Relaxed structures: VB2

Biaxial strain was applied to VB2 in the (0001) plane. Positive strain is tensile. The atoms and the rest of the lattice relaxed, so that the only stress is the imposed one.

VB2 (P6/mmm), relaxed in BLYP (SIESTA):
{"group": "P6/mmm", "cell": {"a": 3.028, "c": 3.108}, "sites": [["B", "2d", "1/3", "2/3", 0.5], ["V", "1a", 0, 0, 0]]}

VB2 (P6/mmm), -1% biaxial strain in the (0001) plane, relaxed in PBE (VASP):
{"group": "P6/mmm", "cell": {"a": 2.967, "c": 3.044}, "sites": [["B", "2d", "1/3", "2/3", 0.5], ["V", "1a", 0, 0, 0]]}

VB2 (P6/mmm), -1% biaxial strain in the (0001) plane, relaxed in PBEsol (Quantum ESPRESSO):
{"group": "P6/mmm", "cell": {"a": 2.952, "c": 3.003}, "sites": [["B", "2d", "1/3", "2/3", 0.5], ["V", "1a", 0, 0, 0]]}

VB2 (P6/mmm), -1% biaxial strain in the (0001) plane, relaxed in r2SCAN (VASP):
{"group": "P6/mmm", "cell": {"a": 2.957, "c": 3.032}, "sites": [["B", "2d", "1/3", "2/3", 0.5], ["V", "1a", 0, 0, 0]]}

VB2 (P6/mmm), -1% biaxial strain in the (0001) plane, relaxed in BLYP (SIESTA):
{"group": "P6/mmm", "cell": {"a": 2.998, "c": 3.123}, "sites": [["B", "2d", "1/3", "2/3", 0.5], ["V", "1a", 0, 0, 0]]}

VB2 (P6/mmm), -2% biaxial strain in the (0001) plane, relaxed in PBE (VASP):
{"group": "P6/mmm", "cell": {"a": 2.937, "c": 3.062}, "sites": [["B", "2d", "1/3", "2/3", 0.5], ["V", "1a", 0, 0, 0]]}

VB2 (P6/mmm), -2% biaxial strain in the (0001) plane, relaxed in PBEsol (Quantum ESPRESSO):
{"group": "P6/mmm", "cell": {"a": 2.922, "c": 3.02}, "sites": [["B", "2d", "1/3", "2/3", 0.5], ["V", "1a", 0, 0, 0]]}

VB2 (P6/mmm), -2% biaxial strain in the (0001) plane, relaxed in r2SCAN (VASP):
{"group": "P6/mmm", "cell": {"a": 2.928, "c": 3.048}, "sites": [["B", "2d", "1/3", "2/3", 0.5], ["V", "1a", 0, 0, 0]]}

VB2 (P6/mmm), -2% biaxial strain in the (0001) plane, relaxed in BLYP (SIESTA):
{"group": "P6/mmm", "cell": {"a": 2.968, "c": 3.14}, "sites": [["B", "2d", "1/3", "2/3", 0.5], ["V", "1a", 0, 0, 0]]}

VB2 (P6/mmm), -3% biaxial strain in the (0001) plane, relaxed in PBE (VASP):
{"group": "P6/mmm", "cell": {"a": 2.907, "c": 3.08}, "sites": [["B", "2d", "1/3", "2/3", 0.5], ["V", "1a", 0, 0, 0]]}

VB2 (P6/mmm), -3% biaxial strain in the (0001) plane, relaxed in PBEsol (Quantum ESPRESSO):
{"group": "P6/mmm", "cell": {"a": 2.892, "c": 3.038}, "sites": [["B", "2d", "1/3", "2/3", 0.5], ["V", "1a", 0, 0, 0]]}

VB2 (P6/mmm), -3% biaxial strain in the (0001) plane, relaxed in r2SCAN (VASP):
{"group": "P6/mmm", "cell": {"a": 2.898, "c": 3.064}, "sites": [["B", "2d", "1/3", "2/3", 0.5], ["V", "1a", 0, 0, 0]]}

VB2 (P6/mmm), -3% biaxial strain in the (0001) plane, relaxed in BLYP (SIESTA):
{"group": "P6/mmm", "cell": {"a": 2.937, "c": 3.161}, "sites": [["B", "2d", "1/3", "2/3", 0.5], ["V", "1a", 0, 0, 0]]}

VB2 (P6/mmm), -3% biaxial strain in the (0001) plane, other dimensions held, relaxed in PBE (VASP):
{"group": "P6/mmm", "cell": {"a": 2.907, "c": 3.028}, "sites": [["B", "2d", "1/3", "2/3", 0.5], ["V", "1a", 0, 0, 0]]}

VB2 (P6/mmm), -3% biaxial strain in the (0001) plane, other dimensions held, relaxed in PBEsol (Quantum ESPRESSO):
{"group": "P6/mmm", "cell": {"a": 2.892, "c": 2.987}, "sites": [["B", "2d", "1/3", "2/3", 0.5], ["V", "1a", 0, 0, 0]]}

VB2 (P6/mmm), -3% biaxial strain in the (0001) plane, other dimensions held, relaxed in r2SCAN (VASP):
{"group": "P6/mmm", "cell": {"a": 2.898, "c": 3.017}, "sites": [["B", "2d", "1/3", "2/3", 0.5], ["V", "1a", 0, 0, 0]]}

VB2 (P6/mmm), -3% biaxial strain in the (0001) plane, other dimensions held, relaxed in BLYP (SIESTA):
{"group": "P6/mmm", "cell": {"a": 2.937, "c": 3.109}, "sites": [["B", "2d", "1/3", "2/3", 0.5], ["V", "1a", 0, 0, 0]]}
